Crystal record: Rb3Co2NiF9 (R-3m)

The starting structure is that of CsNiF3 (R-3m), with the Ni on one of its sites replaced by Co, and Cs replaced by Rb.

Method
VASP relaxed the atoms and the lattice in PBE+U, with PBE PAW potentials (F, Co, Ni_pv, Rb_sv), a 520 eV cutoff, Gaussian smearing of 0.05 eV, U = 3.32 eV on Co d, U = 6.2 eV on Ni d and 5×5×5 k-points along the computed cell's own vectors. r2SCAN was run once at that geometry, with no U, from the same starting spins. The spins are collinear and spin–orbit coupling is left out, so no moment has an orbital part. An atom's moment is the part within a sphere round it, so the atoms' moments needn't add up to the cell's. In a test, such moments on V to Ni lay typically 0.2 to 0.4 μB from measured ordered moments. In a test, a search of spin orders like the one below ended with antiparallel spins for three in four known antiferromagnets, and with parallel ones for seven in eight ferromagnets.

Computing times, on virtual CPUs of a shared Intel Xeon server
Method | k-points | Work | Runs | Total CPU time
PBE+U (VASP) | 5×5×5 | 1 cell of 15 atoms, relaxed | 4 | 1.9 h
r2SCAN (VASP) | 5×5×5 | 1 cell of 15 atoms, fixed geometry | 1 | 88 min
A total includes any relaxation, mostly from another method's geometry, and further runs for band edges, spin states, other properties or references, whose cells and meshes can differ.

The PBE+U formation energy is against the pure elements, each relaxed by the same method but with no U on Co or Ni. It includes the fitted corrections of Wang et al. (2021) that the Materials Project uses: −0.462 eV for each F, −1.638 eV for each Co and −2.541 eV for each Ni. In a test on known compounds, such values lay typically 0.05 eV per atom from measured enthalpies, and over 0.18 in one case of ten. It doesn't show whether the crystal is stable against other compounds.

Results
Property | Method and value
Net spin moment of the 15-atom cell | PBE+U gives 8.00 μB, r2SCAN gives 8.01 μB
Formation energy | PBE+U gives −2.638 eV/atom
Volume | PBE+U gives 15.96 Å³ per atom

In PBE+U the state given has parallel spins, and a gap at the computed k-points. Its spins started with sizes of 4 μB on Co and 3 μB on Ni. The crystal was first relaxed from a start with parallel spins, and two other patterns of signs were then tried at that geometry. The first state is the one given. The nearest other had antiparallel spins that don't cancel, with a net moment of 2.00 μB for this cell, and lay 274 meV per atom of Co or Ni above it. An order that wasn't tried may lie lower. The relaxation kept the symmetry of the atoms and their starting spins. Any distortions of under 0.02 Å were then averaged out.

Structure
The crystal is trigonal (R-3m). Its 15-atom cell in JSON:
{"lattice_angstrom": [[-3.0323, 5.252, 0.0], [3.0323, 5.252, 0.0], [-3.0323, -1.7507, -7.5158]], "species": ["F", "F", "F", "F", "F", "F", "F", "F", "F", "Co", "Co", "Ni", "Rb", "Rb", "Rb"], "fractional": [[0.5, 0.0, 0.0], [0.0, 0.5, 0.0], [0.5, 0.5, 0.0], [0.2938, 0.9669, 0.6731], [0.2938, 0.4123, 0.6731], [0.7392, 0.9669, 0.6731], [0.2608, 0.0331, 0.3269], [0.7062, 0.0331, 0.3269], [0.7062, 0.5877, 0.3269], [0.6202, 0.7595, 0.1393], [0.3798, 0.2405, 0.8607], [0.5, 0.0, 0.5], [0.0, 0.0, 0.0], [0.7871, 0.4259, 0.6388], [0.2129, 0.5741, 0.3612]]}

Spin moments in μB, in the same order of atoms:
PBE+U: 0.05 0.05 0.05 0.06 0.06 0.06 0.06 0.06 0.06 2.80 2.80 1.82 0.00 0.00 0.00
r2SCAN: 0.08 0.08 0.08 0.08 0.08 0.08 0.08 0.08 0.08 2.74 2.74 1.74 0.00 0.00 0.00